Relaxed structures: FeBr2

The amount of Cu in a sheet of FeBr2 was varied, by putting it in place of one Fe atom in cells of 36, 21 and 12 atoms. In each cell the atoms and the in-plane lattice relaxed.

A sheet of FeBr2, spin-polarized, relaxed in PBEsol (GPAW):
3
Lattice="3.6337 0 0 -1.8168 3.1468 0 0 0 16.0147" pbc="T T F"
Br 1.817 1.049 6.509
Fe 0 0 8.007
Br 0 2.098 9.506

A sheet of FeBr2, spin-polarized, relaxed in PBE (Quantum ESPRESSO):
3
Lattice="3.7213 0 0 -1.8607 3.2228 0 0 0 16.0147" pbc="T T F"
Br 1.861 1.074 6.506
Fe 0 0 8.007
Br 0 2.149 9.509

Cu substituting for Fe in a sheet of FeBr2, 8.33% Cu, spin-polarized, relaxed in PBEsol (GPAW):
36
Lattice="10.9349 6.3132 0 -10.9349 6.3132 0 0 0 16.0147" pbc="T T F"
Br -1.849 1.068 6.546
Br 1.849 1.068 6.546
Br -7.279 4.203 6.504
Br -3.646 4.212 6.512
Br 0 4.221 6.504
Br 3.646 4.212 6.512
Br 7.279 4.203 6.504
Br -5.464 7.365 6.512
Br -1.825 7.363 6.512
Br 1.825 7.363 6.512
Br 5.464 7.365 6.512
Br 0 10.491 6.546
Cu 0 0 8.007
Fe -5.467 3.157 8.007
Fe -1.825 3.161 8.007
Fe 1.825 3.161 8.007
Fe 5.467 3.157 8.007
Fe -7.285 6.313 8.007
Fe -3.645 6.313 8.007
Fe 0 6.313 8.007
Fe 3.645 6.313 8.007
Fe 7.285 6.313 8.007
Fe -1.825 9.465 8.007
Fe 1.825 9.465 8.007
Br -3.656 2.111 9.511
Br 0 2.135 9.469
Br 3.656 2.111 9.511
Br -9.085 5.246 9.469
Br 9.085 5.246 9.469
Br -5.464 5.262 9.503
Br -1.825 5.264 9.503
Br 1.825 5.264 9.503
Br 5.464 5.262 9.503
Br -3.646 8.414 9.503
Br 0 8.405 9.511
Br 3.646 8.414 9.503

Cu substituting for Fe in a sheet of FeBr2, 14.3% Cu, spin-polarized, relaxed in PBEsol (GPAW):
21
Lattice="7.3029 6.3245 0 -9.1286 3.1622 0 0 0 16.0147" pbc="T T F"
Br -1.847 1.079 6.547
Br -7.27 4.222 6.547
Br -3.651 4.216 6.541
Br 0.01 4.213 6.497
Br 3.649 4.227 6.497
Br -1.837 7.348 6.547
Br 1.818 7.371 6.497
Cu 0 0 8.007
Fe -5.475 3.122 8.014
Fe 1.862 3.144 8.001
Fe -1.792 3.184 8.014
Fe -3.688 6.343 8.014
Fe -0.034 6.302 8.001
Fe 3.649 6.365 8.001
Br -3.644 2.116 9.518
Br 0.011 2.139 9.467
Br -5.474 5.26 9.518
Br -1.836 5.273 9.518
Br 1.826 5.27 9.474
Br 5.445 5.265 9.467
Br 0.021 8.407 9.467

Cu substituting for Fe in a sheet of FeBr2, 25% Cu, spin-polarized, relaxed in PBEsol (GPAW):
12
Lattice="7.3231 0 0 -3.6616 6.342 0 0 0 16.0147" pbc="T T F"
Br 0 4.228 6.492
Br 1.851 1.069 6.552
Br 5.472 1.069 6.552
Br 3.662 4.205 6.552
Cu 0 0 8.007
Fe 3.662 0 8.007
Fe -1.831 3.171 8.007
Fe 1.831 3.171 8.007
Br 0 2.137 9.463
Br 3.662 2.114 9.523
Br -1.811 5.273 9.463
Br 1.811 5.273 9.463

Cu substituting for Fe in a sheet of FeBr2, 25% Cu, spin-polarized, relaxed in PBE (Quantum ESPRESSO):
12
Lattice="7.487 0 0 -3.7435 6.4839 0 0 0 16.0147" pbc="T T F"
Br 1.902 1.098 6.545
Br 5.585 1.098 6.545
Br 0 4.323 6.479
Br 3.744 4.288 6.545
Cu 0 0 8.007
Fe 3.744 0 8.007
Fe -1.872 3.242 8.007
Fe 1.872 3.242 8.007
Br 0 2.196 9.47
Br 3.744 2.161 9.535
Br -1.842 5.386 9.47
Br 1.842 5.386 9.47
